Computed properties of Nb2W2C3 (R3m)

Nb2W2C3 was derived from Nb2V2C3 (R3m; itself made from Nb4C3 by substitution) by replacing V by W.

How was it computed?
The geometry is from r2SCAN (our DFT code, 500 eV cutoff) under symmetry constraints. Single-point runs followed with the hybrid HSE06 (our DFT code).

Computing times, on virtual CPUs of a shared Intel Xeon server
Method | k-points | One run
r2SCAN (our DFT code) | 15×15×15 | 2.8 min on 2 CPUs
MGGAC (VASP) | 15×15×15 | not given
r2SCAN+rVV10+SOC (our DFT code) | 15×15×15 | 1.7 min on 12 CPUs
HSE06 (our DFT code) | 12×12×12 | 2.1 min on 16 CPUs
One run is the wall time to compute the 7-atom cell from scratch, at fixed geometry with those k-points, plus any analysis of its bands, orbitals and charges, which differs between methods.

The formation energy's elemental references include diamond-cubic C. The resistivity is only the part that phonons cause in a perfect, ordered crystal, by the Boltzmann equation with harmonic phonons and no thermal expansion. In tests, half of 74 compounds measured 1.1 to 2 times r2SCAN's value, or 1.2 to 2.1 times PBEsol's, in part from their defects. A quarter measured more, carbides often several times as much, and a few about a third less than was computed. Spin-orbit coupling is left out, and can matter with W: in tests with Ta, W, Re, Ir and Pt, leaving it out put the resistivity 4 to 36% low. The mean over directions is the inverse of the mean conductivity, and is near a polycrystal's value. HSE06 tends to make a metal's bands too wide and its moments too large, so a GGA is often nearer to measurement. The density of states is a broadened average over interpolated bands, and can be 20% or more from the value at the Fermi level itself.

What does the calculation predict?
Method | Formation energy (eV/atom) | Volume per atom (Å³) | Resistivity from phonons at 300 K (mean over directions), in μΩ cm | Density of states at E_F (states/eV per atom)
r2SCAN | −0.313 | 11.80 | 51.7 | 0.42
HSE06 | n/a | n/a | n/a | 0.34

It has no band gap in r2SCAN, and the states at the Fermi level are mainly Nb d and W d. It has none in HSE06 either.

What is known of its stability?
At 0 K, r2SCAN finds no imaginary vibration in a supercell of 875 atoms.

Where are the atoms?
The crystal is trigonal (R3m). Its primitive cell in JSON:
{"lattice_angstrom": [[-3.0784, 0.0, 0.0], [1.5392, -2.666, 0.0], [1.5392, 0.8887, 10.0608]], "species": ["C", "C", "C", "W", "W", "Nb", "Nb"], "fractional": [[0.9889, 0.4944, 0.4833], [0.0058, 0.0029, 0.0087], [0.8339, 0.9169, 0.7508], [0.2542, 0.6271, 0.8813], [0.5819, 0.791, 0.3729], [0.7564, 0.3782, 0.1346], [0.4089, 0.2044, 0.6133]]}